Computed properties of Ta2HfW2C5 (C2/m)

Ta2HfW2C5 was derived from Ta2NbW2C5 (C2/m; itself made from TaC by substitution) by replacing Nb by Hf.

Structure relaxed by r2SCAN in the program VASP. Relaxed separately: the machine-learned potential PET-OMAD-S.

Computing times, on virtual CPUs of a shared Intel Xeon server
Method | k-points | One run
r2SCAN (VASP) | 11×11×11 | 3 min on 16 CPUs
revTPSS (VASP) | 11×11×11 | 5.5 min on 8 CPUs
PET-OMAD-S | n/a | under 1 s on 1 CPU
One run is the wall time to compute the 10-atom cell from scratch, at fixed geometry with those k-points, plus any analysis of its bands, orbitals and charges, which differs between methods.

The formation energy's elemental references include diamond-cubic C. The density of states is a broadened average over interpolated bands, and can be 20% or more from the value at the Fermi level itself.

Method | Formation energy (eV/atom) | Volume per atom (Å³) | Bulk modulus (GPa) | Density of states at E_F (states/eV per atom)
r2SCAN | −0.471 | 11.08 | n/a | 0.31
PET-OMAD-S | −0.436 | 10.87 | 301 | n/a

It has no band gap in r2SCAN, and the states at the Fermi level are mainly W d and Ta d.

At 0 K, PET-OMAD-S finds it unstable, with imaginary vibration in a supercell of 80 atoms (down to 95i cm⁻¹).

The crystal is monoclinic (C2/m). Its primitive cell in extended XYZ format, in Å:
10
Lattice="0 -3.1412 0 2.5743 1.5706 4.5806 -5.1376 1.5706 4.5597" pbc="T T T"
C -1.303 -1.571 1.869
C -3.824 1.571 5.477
C -1.282 0 4.57
C 1.26 -1.571 3.663
C -1.26 1.571 7.272
Hf 0 -1.571 0
Ta -2.524 -1.571 3.681
Ta -0.039 1.571 5.46
W 0.106 0 2.694
W -2.669 0 6.446